Crystal record: MgTl2FeF7 (Imma)

The starting structure is that of Na2MgGaF7 (Imma), with Ga replaced by Fe, and Na replaced by Tl.

VASP relaxed the atoms and the lattice in PBE+U, with PBE PAW potentials (F, Mg, Fe_pv, Tl_d), a 520 eV cutoff, Gaussian smearing of 0.05 eV, U = 5.3 eV on Fe d and 4×4×4 k-points along the computed cell's own vectors. r2SCAN was run once at that geometry, with no U, from the same starting spins. The spins are collinear and spin–orbit coupling is left out, so no moment has an orbital part. An atom's moment is the part within a sphere round it, so the atoms' moments needn't add up to the cell's. In a test, such moments on V to Ni lay typically 0.2 to 0.4 μB from measured ordered moments. In a test, a search of spin orders like the one below ended with antiparallel spins for three in four known antiferromagnets, and with parallel ones for seven in eight ferromagnets.

Computing times, on virtual CPUs of a shared Intel Xeon server
Method | k-points | Work | Runs | Total CPU time
PBE+U (VASP) | 4×4×4 | 1 cell of 22 atoms, relaxed | 3 | 1.8 h
r2SCAN (VASP) | 4×4×4 | 1 cell of 22 atoms, fixed geometry | 1 | 1.8 h
A total includes any relaxation, mostly from another method's geometry, and further runs for band edges, spin states, other properties or references, whose cells and meshes can differ.

The PBE+U formation energy is against the pure elements, each relaxed by the same method but with no U on Fe. It includes the fitted corrections of Wang et al. (2021) that the Materials Project uses: −0.462 eV for each F and −2.256 eV for each Fe. In a test on known compounds, such values lay typically 0.05 eV per atom from measured enthalpies, and over 0.18 in one case of ten. It doesn't show whether the crystal is stable against other compounds.

Net spin moment of the 22-atom cell: PBE+U gives 10.00 μB, r2SCAN gives 10.00 μB
Formation energy: PBE+U gives −2.774 eV/atom
Volume: PBE+U gives 15.93 Å³ per atom

In PBE+U the state given has parallel spins, and a gap at the computed k-points. Its spins started with sizes of 5 μB on Fe. The crystal was first relaxed from a start with parallel spins, and one other pattern of signs was then tried at that geometry. The first state is the one given. The other had antiparallel spins that cancel, and lay within 1 meV per atom of Fe of it, above or below. So small a difference leaves the true order open. The relaxation kept the symmetry of the atoms and their starting spins. Any distortions of under 0.02 Å were then averaged out.

The crystal is orthorhombic (Imma). Its 22-atom cell in JSON:
{"lattice_angstrom": [[-3.8698, 5.3999, 4.194], [3.8698, -5.3999, 4.194], [3.8698, 5.3999, -4.194]], "species": ["F", "F", "F", "F", "F", "F", "F", "F", "F", "F", "F", "F", "F", "F", "Mg", "Mg", "Fe", "Fe", "Tl", "Tl", "Tl", "Tl"], "fractional": [[0.2861, 0.7008, 0.5853], [0.6154, 0.7008, 0.9147], [0.0335, 0.5998, 0.7973], [0.3025, 0.2362, 0.7027], [0.3025, 0.5998, 0.0663], [0.0335, 0.2362, 0.4337], [0.9665, 0.7638, 0.5663], [0.6975, 0.4002, 0.9337], [0.6975, 0.7638, 0.2973], [0.9665, 0.4002, 0.2027], [0.0812, 0.8312, 0.25], [0.7139, 0.2992, 0.4147], [0.3846, 0.2992, 0.0853], [0.9188, 0.1688, 0.75], [0.0, 0.0, 0.5], [0.0, 0.5, 0.0], [0.0, 0.5, 0.5], [0.5, 0.5, 0.0], [0.5, 0.0, 0.5], [0.0, 0.0, 0.0], [0.5, 0.5, 0.5], [0.5, 0.0, 0.0]]}

Spin moments in μB, in the same order of atoms:
PBE+U: 0.08 0.08 0.07 0.07 0.07 0.07 0.07 0.07 0.07 0.07 0.00 0.08 0.08 0.00 0.00 0.00 4.43 4.43 0.01 0.01 0.01 0.01
r2SCAN: 0.11 0.11 0.09 0.09 0.09 0.09 0.09 0.09 0.09 0.09 0.00 0.11 0.11 0.00 0.00 0.00 4.28 4.28 0.01 0.01 0.01 0.01